Relaxed structures: NbTi3O8

Biaxial strain was applied to NbTi3O8 in the (010) plane. Positive strain is tensile. Indices refer to the conventional cell of the ordered crystal (P2/m). On the tetragonal axes of the simpler crystal in which Ti and Nb aren't told apart, (010) is of the type {001}. The atoms and the rest of the lattice relaxed, so that the only stress is the imposed one.

NbTi3O8 (P2/m), -1% biaxial strain in the (010) plane, relaxed in PBEsol (VASP):
{"group": "P2/m", "cell": {"a": 4.611, "b": 2.977, "c": 9.229, "beta": 90.56}, "sites": [["Nb", "1c", 0, 0, 0.5], ["O", "2m", 0.3, 0, 0.655], ["O", "2m", 0.3072, 0, 0.1496], ["O", "2n", 0.1928, 0.5, 0.9025], ["O", "2n", 0.2098, 0.5, 0.3976], ["Ti", "1a", 0, 0, 0], ["Ti", "2n", 0.4957, 0.5, 0.7596]]}

NbTi3O8 (P2/m), -0.5% biaxial strain in the (010) plane, relaxed in PBEsol (VASP):
{"group": "P2/m", "cell": {"a": 4.634, "b": 2.965, "c": 9.275, "beta": 90.56}, "sites": [["Nb", "1c", 0, 0, 0.5], ["O", "2m", 0.2993, 0, 0.6549], ["O", "2m", 0.3079, 0, 0.1494], ["O", "2n", 0.1923, 0.5, 0.9025], ["O", "2n", 0.2103, 0.5, 0.3973], ["Ti", "1a", 0, 0, 0], ["Ti", "2n", 0.4954, 0.5, 0.7594]]}

NbTi3O8 (P2/m), +0.5% biaxial strain in the (010) plane, relaxed in PBEsol (VASP):
{"group": "P2/m", "cell": {"a": 4.68, "b": 2.943, "c": 9.368, "beta": 90.56}, "sites": [["Nb", "1c", 0, 0, 0.5], ["O", "2m", 0.2981, 0, 0.6546], ["O", "2m", 0.3092, 0, 0.1494], ["O", "2n", 0.1915, 0.5, 0.9025], ["O", "2n", 0.211, 0.5, 0.3971], ["Ti", "1a", 0, 0, 0], ["Ti", "2n", 0.4947, 0.5, 0.759]]}

NbTi3O8 (P2/m), +1% biaxial strain in the (010) plane, relaxed in PBEsol (VASP):
{"group": "P2/m", "cell": {"a": 4.704, "b": 2.933, "c": 9.415, "beta": 90.56}, "sites": [["Nb", "1c", 0, 0, 0.5], ["O", "2m", 0.2976, 0, 0.6545], ["O", "2m", 0.3098, 0, 0.1495], ["O", "2n", 0.1912, 0.5, 0.9026], ["O", "2n", 0.2111, 0.5, 0.397], ["Ti", "1a", 0, 0, 0], ["Ti", "2n", 0.4944, 0.5, 0.7588]]}

NbTi3O8 (P2/m), +1% biaxial strain in the (010) plane, other dimensions held, relaxed in PBEsol (VASP):
{"group": "P2/m", "cell": {"a": 4.704, "b": 2.954, "c": 9.415, "beta": 90.56}, "sites": [["Nb", "1c", 0, 0, 0.5], ["O", "2m", 0.2979, 0, 0.6546], ["O", "2m", 0.3099, 0, 0.1499], ["O", "2n", 0.1914, 0.5, 0.9028], ["O", "2n", 0.21, 0.5, 0.3977], ["Ti", "1a", 0, 0, 0], ["Ti", "2n", 0.4943, 0.5, 0.759]]}
